Cubic Po4S5O3 from first principles

Po4S5O3 was built from PoO2 (Fm-3m) by replacing 62.5% of the O by S in an ordered pattern.

The geometry is from r2SCAN (our DFT code, 600 eV cutoff) under symmetry constraints. Single-point runs followed with the hybrid HSE06 (our DFT code). Values from PBEsol (our DFT code) and the machine-learned potential PET-MAD-S 1.6 follow a separate relaxation.

Computing times, on virtual CPUs of a shared AMD EPYC server
Method | k-points | One run
r2SCAN (our DFT code) | 6×6×6 | 1.8 min on 1 CPU
r2SCAN (VASP) | 6×6×6 | not given
PBEsol (our DFT code) | 6×6×6 | 89 s on 1 CPU
rSCAN (VASP) | 6×6×6 | not given
v2-sregTM (VASP) | 6×6×6 | not given
HSE06 (our DFT code) | 3×3×3 | 2.4 min on 2 CPUs
N12-SX (VASP) | 3×3×3 | not given
PET-MAD-S 1.6 | n/a | under 1 s on 1 CPU
One run is the wall time to compute the 12-atom cell from scratch, at fixed geometry with those k-points, plus any analysis of its bands, orbitals and charges, which differs between methods.

The formation energy's elemental references include the S8 molecule. Spin-orbit coupling splits the 6p bands of Po by 2 eV or more, so the gaps, masses and densities of states of a method without it are rough. The density of states is a broadened average over interpolated bands, and can be 20% or more from the value at the Fermi level itself.

The crystal is cubic (P-43m). Its primitive cell in extended XYZ format, in Å:
12
Lattice="0 -6.2594 0 0 0 6.2594 -6.2594 0 0" pbc="T T T"
S -4.695 -4.695 1.565
S -1.565 -4.695 4.695
S -1.565 -1.565 1.565
S -4.695 -1.565 4.695
S -4.695 -1.565 1.565
O -1.565 -1.565 4.695
O -4.695 -4.695 4.695
O -1.565 -4.695 1.565
Po -0.044 -6.215 6.215
Po -3.086 -6.215 3.174
Po -3.086 -3.174 6.215
Po -0.044 -3.174 3.174

Property | Method and value
Band gap (eV) | r2SCAN gives 0.21, HSE06 gives 0.55, PBEsol gives 0.00
Formation energy (eV/atom) | r2SCAN gives 0.045, PBEsol gives −0.039
Volume per atom (Å³) | r2SCAN gives 20.44, PBEsol gives 20.10, PET-MAD-S 1.6 gives 20.41
Density of states within 0.4 eV of E_F (states/eV per atom) | PBEsol gives 0.19

At 0 K, PBEsol finds it unstable, with imaginary vibration at the zone centre (down to 147i cm⁻¹). In r2SCAN it is unstable against its elements.